Relaxed structures: CaAgTe2

In CaAgTe2, every Ag atom was replaced by Cu or Pb. Each began in the structure of CaAgTe2, and the atoms and the lattice relaxed within its symmetry.

CaAgTe2 (P4/mmm), unstable to distortion according to a learned potential, relaxed in SG4 (VASP):
{"group": "P4/mmm", "cell": {"a": 4.27, "c": 6.021}, "sites": [["Ag", "1a", 0, 0, 0], ["Ca", "1d", 0.5, 0.5, 0.5], ["Te", "1b", 0, 0, 0.5], ["Te", "1c", 0.5, 0.5, 0]]}

CaAgTe2 (P4/mmm), unstable to distortion according to a learned potential, relaxed in WC (Quantum ESPRESSO):
{"group": "P4/mmm", "cell": {"a": 4.282, "c": 6.039}, "sites": [["Ag", "1a", 0, 0, 0], ["Ca", "1d", 0.5, 0.5, 0.5], ["Te", "1b", 0, 0, 0.5], ["Te", "1c", 0.5, 0.5, 0]]}

CaAgTe2 (P4/mmm), unstable to distortion according to a learned potential, relaxed in vdW-DF-cx (SIESTA):
{"group": "P4/mmm", "cell": {"a": 4.319, "c": 6.079}, "sites": [["Ag", "1a", 0, 0, 0], ["Ca", "1d", 0.5, 0.5, 0.5], ["Te", "1b", 0, 0, 0.5], ["Te", "1c", 0.5, 0.5, 0]]}

CaCuTe2 (P4/mmm), unstable to distortion according to a learned potential, relaxed in PBEsol (GPAW):
{"group": "P4/mmm", "cell": {"a": 4.193, "c": 5.928}, "sites": [["Ca", "1d", 0.5, 0.5, 0.5], ["Cu", "1a", 0, 0, 0], ["Te", "1b", 0, 0, 0.5], ["Te", "1c", 0.5, 0.5, 0]]}

CaCuTe2 (P4/mmm), unstable to distortion according to a learned potential, relaxed in WC (Quantum ESPRESSO):
{"group": "P4/mmm", "cell": {"a": 4.194, "c": 5.931}, "sites": [["Ca", "1d", 0.5, 0.5, 0.5], ["Cu", "1a", 0, 0, 0], ["Te", "1b", 0, 0, 0.5], ["Te", "1c", 0.5, 0.5, 0]]}

CaCuTe2 (P4/mmm), unstable to distortion according to a learned potential, relaxed in TPSS (VASP):
{"group": "P4/mmm", "cell": {"a": 4.254, "c": 6.004}, "sites": [["Ca", "1d", 0.5, 0.5, 0.5], ["Cu", "1a", 0, 0, 0], ["Te", "1b", 0, 0, 0.5], ["Te", "1c", 0.5, 0.5, 0]]}

CaPbTe2 (P4/mmm), relaxed in r2SCAN (VASP):
{"group": "P4/mmm", "cell": {"a": 4.576, "c": 6.479}, "sites": [["Ca", "1d", 0.5, 0.5, 0.5], ["Pb", "1a", 0, 0, 0], ["Te", "1b", 0, 0, 0.5], ["Te", "1c", 0.5, 0.5, 0]]}

CaPbTe2 (P4/mmm), relaxed in SG4 (VASP):
{"group": "P4/mmm", "cell": {"a": 4.503, "c": 6.377}, "sites": [["Ca", "1d", 0.5, 0.5, 0.5], ["Pb", "1a", 0, 0, 0], ["Te", "1b", 0, 0, 0.5], ["Te", "1c", 0.5, 0.5, 0]]}

CaPbTe2 (P4/mmm), relaxed in WC (Quantum ESPRESSO):
{"group": "P4/mmm", "cell": {"a": 4.514, "c": 6.394}, "sites": [["Ca", "1d", 0.5, 0.5, 0.5], ["Pb", "1a", 0, 0, 0], ["Te", "1b", 0, 0, 0.5], ["Te", "1c", 0.5, 0.5, 0]]}

CaPbTe2 (P4/mmm), relaxed in TPSS (VASP):
{"group": "P4/mmm", "cell": {"a": 4.577, "c": 6.474}, "sites": [["Ca", "1d", 0.5, 0.5, 0.5], ["Pb", "1a", 0, 0, 0], ["Te", "1b", 0, 0, 0.5], ["Te", "1c", 0.5, 0.5, 0]]}

CaPbTe2 (P4/mmm), relaxed in vdW-DF-cx (SIESTA):
{"group": "P4/mmm", "cell": {"a": 4.544, "c": 6.433}, "sites": [["Ca", "1d", 0.5, 0.5, 0.5], ["Pb", "1a", 0, 0, 0], ["Te", "1b", 0, 0, 0.5], ["Te", "1c", 0.5, 0.5, 0]]}

CaCuTe2 (P4/mmm), held on the lattice of CaAgTe2, relaxed in r2SCAN (VASP):
{"group": "P4/mmm", "cell": {"a": 4.352, "c": 6.136}, "sites": [["Ca", "1d", 0.5, 0.5, 0.5], ["Cu", "1a", 0, 0, 0], ["Te", "1b", 0, 0, 0.5], ["Te", "1c", 0.5, 0.5, 0]]}

CaCuTe2 (P4/mmm), held on the lattice of CaAgTe2, relaxed in PBEsol (GPAW):
{"group": "P4/mmm", "cell": {"a": 4.276, "c": 6.03}, "sites": [["Ca", "1d", 0.5, 0.5, 0.5], ["Cu", "1a", 0, 0, 0], ["Te", "1b", 0, 0, 0.5], ["Te", "1c", 0.5, 0.5, 0]]}

CaCuTe2 (P4/mmm), held on the lattice of CaAgTe2, relaxed in WC (Quantum ESPRESSO):
{"group": "P4/mmm", "cell": {"a": 4.282, "c": 6.039}, "sites": [["Ca", "1d", 0.5, 0.5, 0.5], ["Cu", "1a", 0, 0, 0], ["Te", "1b", 0, 0, 0.5], ["Te", "1c", 0.5, 0.5, 0]]}

CaCuTe2 (P4/mmm), held on the lattice of CaAgTe2, relaxed in TPSS (VASP):
{"group": "P4/mmm", "cell": {"a": 4.348, "c": 6.124}, "sites": [["Ca", "1d", 0.5, 0.5, 0.5], ["Cu", "1a", 0, 0, 0], ["Te", "1b", 0, 0, 0.5], ["Te", "1c", 0.5, 0.5, 0]]}
